Relaxed structures: B6N5P

One point defect at a time was put into B6N5P: B vacancy (site 2 of 4); B vacancy (site 4 of 4); P vacancy. The perfect cell has 48 atoms. Its lattice was held, and the atoms relaxed.

B6N5P (Pmm2), relaxed in PBEsol:
{"group": "Pmm2", "cell": {"a": 2.657, "b": 8.077, "c": 3.758}, "sites": [["B", "1a", 0, 0, 0.994], ["B", "1d", 0.5, 0.5, 0.576], ["B", "2g", 0, 0.3042, 0.9821], ["B", "2h", 0.5, 0.1585, 0.4898], ["N", "1c", 0.5, 0, 0.7434], ["N", "2g", 0, 0.155, 0.2442], ["N", "2h", 0.5, 0.3138, 0.7506], ["P", "1b", 0, 0.5, 0.2531]]}

A neutral B vacancy (site 2 of 4) in B6N5P (Pmm2), 48-atom cell, relaxed in r2SCAN:
47
Lattice="-5.3327 0 -3.7673 5.3327 0 -3.7673 0 -8.0882 0" pbc="T T T"
N -0.163 -6.844 -6.739
P 0.074 -4.067 -6.622
N 0.002 -1.256 -6.623
B -1.298 -6.831 -5.76
B -1.316 -1.268 -5.699
B 1.333 -1.205 -5.682
B -1.254 -4.041 -5.302
B 1.333 -4.006 -5.203
N -1.3 -0.019 -4.779
N -1.287 -5.508 -4.738
N 3.954 -5.508 -4.738
N -1.315 -2.555 -4.687
N 3.981 -2.555 -4.687
N 1.333 -2.545 -4.671
N 1.333 -0.129 -4.635
N 1.333 -5.295 -4.509
B -2.644 -8.065 -3.8
B -2.656 -5.688 -3.837
B 0.008 -5.64 -3.822
B 2.658 -5.64 -3.822
B -2.677 -2.446 -3.825
B -0.002 -2.449 -3.795
B 2.668 -2.449 -3.795
B 0.044 -0.006 -3.835
B 2.623 -0.006 -3.835
N -2.503 -6.844 -2.972
N 0.033 -6.838 -2.868
N 2.633 -6.838 -2.868
P -2.74 -4.067 -2.855
N -2.669 -1.256 -2.856
P -0.062 -4.049 -2.8
P 2.728 -4.049 -2.8
N -0.013 -1.272 -2.822
N 2.68 -1.272 -2.822
B -1.369 -6.831 -1.992
B 1.333 -6.827 -1.953
B -1.35 -1.268 -1.932
B 1.333 -1.267 -1.919
B 1.333 -4.07 -1.582
B -1.412 -4.041 -1.535
N 1.333 -5.564 -0.957
N -1.366 -0.019 -1.012
N 1.333 0 -0.983
N 1.333 -2.546 -0.944
B -0.01 -5.688 -0.07
B 0.011 -2.446 -0.057
B -0.022 -8.065 -0.032

A neutral B vacancy (site 2 of 4) in B6N5P (Pmm2), 48-atom cell, relaxed in PBEsol:
47
Lattice="-5.313 0 -3.7585 5.313 0 -3.7585 0 -8.0771 0" pbc="T T T"
N -0.159 -6.836 -6.717
P 0.062 -4.062 -6.609
N 0.003 -1.254 -6.606
B -1.298 -6.819 -5.741
B -1.311 -1.269 -5.686
B 1.328 -1.208 -5.671
B -1.257 -4.032 -5.279
B 1.328 -3.998 -5.198
N -1.298 -0.018 -4.762
N -1.288 -5.506 -4.728
N -1.311 -2.546 -4.677
N 1.328 -2.533 -4.667
N 3.968 -2.546 -4.677
N 1.328 -0.125 -4.626
N 1.328 -5.29 -4.498
B -2.636 -8.058 -3.793
B -2.646 -5.681 -3.832
B 0.005 -5.639 -3.818
B 2.651 -5.639 -3.818
B -2.664 -2.44 -3.819
B 0.001 -2.44 -3.794
B 2.656 -2.44 -3.794
B 0.039 -0.006 -3.824
B 2.618 -0.006 -3.824
N -2.498 -6.836 -2.959
N 0.031 -6.831 -2.857
N 2.626 -6.831 -2.857
P -2.719 -4.062 -2.85
P -0.059 -4.045 -2.802
P 2.715 -4.045 -2.802
N -2.659 -1.254 -2.847
N -0.013 -1.268 -2.814
N 2.669 -1.268 -2.814
B -1.358 -6.819 -1.982
B 1.328 -6.817 -1.947
B -1.345 -1.269 -1.928
B 1.328 -1.267 -1.917
B 1.328 -4.063 -1.564
B -1.4 -4.032 -1.52
N 1.328 -5.556 -0.954
N -1.369 -5.506 -0.97
N -1.358 -0.018 -1.004
N 1.328 -0.001 -0.977
N 1.328 -2.544 -0.943
B -0.011 -5.681 -0.074
B 0.008 -2.44 -0.06
B -0.021 -8.058 -0.034

A neutral B vacancy (site 4 of 4) in B6N5P (Pmm2), 48-atom cell, relaxed in r2SCAN:
{"group": "Amm2", "cell": {"a": 8.088, "b": 10.665, "c": 7.535}, "sites": [["B", "2b", 0.5, 0, 0.3422], ["B", "4c", 0.1558, 0, 0.8797], ["B", "4c", 0.1575, 0, 0.3801], ["B", "4d", 0, 0.125, 0.6273], ["B", "4d", 0, 0.1259, 0.1283], ["B", "4e", 0.5, 0.2391, 0.8379], ["B", "8f", 0.1586, 0.2497, 0.3802], ["B", "8f", 0.3024, 0.1219, 0.6374], ["B", "8f", 0.3062, 0.1236, 0.133], ["N", "2a", 0, 0, 0.2531], ["N", "2a", 0, 0, 0.7523], ["N", "4c", 0.2929, 0, 0.7471], ["N", "4c", 0.3135, 0, 0.2517], ["N", "4d", 0, 0.2494, 0.7534], ["N", "8f", 0.1543, 0.1255, 0.5014], ["N", "8f", 0.1549, 0.1256, 0.0042], ["N", "8f", 0.316, 0.25, 0.7489], ["P", "4e", 0.5, 0.1009, 0.9887], ["P", "4e", 0.5, 0.1293, 0.5033]]}

A neutral B vacancy (site 4 of 4) in B6N5P (Pmm2), 48-atom cell, relaxed in PBEsol:
{"group": "Amm2", "cell": {"a": 8.077, "b": 10.626, "c": 7.517}, "sites": [["B", "2b", 0.5, 0, 0.3398], ["B", "4c", 0.1557, 0, 0.8806], ["B", "4c", 0.1577, 0, 0.3805], ["B", "4d", 0, 0.1249, 0.6279], ["B", "4d", 0, 0.1259, 0.1289], ["B", "4e", 0.5, 0.2395, 0.8356], ["B", "8f", 0.1587, 0.2497, 0.3806], ["B", "8f", 0.3022, 0.122, 0.638], ["B", "8f", 0.306, 0.1238, 0.1329], ["N", "2a", 0, 0, 0.253], ["N", "2a", 0, 0, 0.7525], ["N", "4c", 0.294, 0, 0.7483], ["N", "4c", 0.3139, 0, 0.2512], ["N", "4d", 0, 0.2495, 0.7534], ["N", "8f", 0.1544, 0.1254, 0.5015], ["N", "8f", 0.1548, 0.1256, 0.0041], ["N", "8f", 0.3159, 0.2498, 0.2487], ["P", "4e", 0.5, 0.1013, 0.9874], ["P", "4e", 0.5, 0.1293, 0.5036]]}

A neutral P vacancy in B6N5P (Pmm2), 48-atom cell, relaxed in r2SCAN:
{"group": "Amm2", "cell": {"a": 8.088, "b": 10.665, "c": 7.535}, "sites": [["B", "2a", 0, 0, 0.0048], ["B", "2a", 0, 0, 0.5023], ["B", "4c", 0.2946, 0, 0.0185], ["B", "4c", 0.3026, 0, 0.507], ["B", "4d", 0, 0.2489, 0.5012], ["B", "4e", 0.5, 0.0849, 0.725], ["B", "4e", 0.5, 0.1313, 0.2156], ["B", "8f", 0.1579, 0.1248, 0.255], ["B", "8f", 0.1601, 0.1252, 0.7527], ["B", "8f", 0.3082, 0.2491, 0.5078], ["N", "4c", 0.154, 0, 0.3757], ["N", "4c", 0.1599, 0, 0.8778], ["N", "4d", 0, 0.1246, 0.6286], ["N", "4d", 0, 0.1253, 0.1271], ["N", "8f", 0.1561, 0.249, 0.3772], ["N", "8f", 0.3125, 0.1223, 0.6247], ["N", "8f", 0.3166, 0.1232, 0.1215], ["P", "2b", 0.5, 0, 0.3739], ["P", "4e", 0.5, 0.232, 0.8682]]}

A neutral P vacancy in B6N5P (Pmm2), 48-atom cell, relaxed in PBEsol:
{"group": "Amm2", "cell": {"a": 8.077, "b": 10.626, "c": 7.517}, "sites": [["B", "2a", 0, 0, 0.0051], ["B", "2a", 0, 0, 0.5028], ["B", "4c", 0.2949, 0, 0.0179], ["B", "4c", 0.3023, 0, 0.5074], ["B", "4d", 0, 0.2489, 0.5017], ["B", "4e", 0.5, 0.0852, 0.7232], ["B", "4e", 0.5, 0.1315, 0.2138], ["B", "8f", 0.1582, 0.1247, 0.2551], ["B", "8f", 0.1602, 0.1253, 0.7535], ["B", "8f", 0.308, 0.2489, 0.5084], ["N", "4c", 0.1541, 0, 0.3757], ["N", "4c", 0.1597, 0, 0.8773], ["N", "4d", 0, 0.1247, 0.6286], ["N", "4d", 0, 0.1253, 0.1269], ["N", "8f", 0.1561, 0.249, 0.3772], ["N", "8f", 0.3132, 0.1224, 0.6251], ["N", "8f", 0.3168, 0.1234, 0.1213], ["P", "2b", 0.5, 0, 0.3742], ["P", "4e", 0.5, 0.232, 0.8684]]}
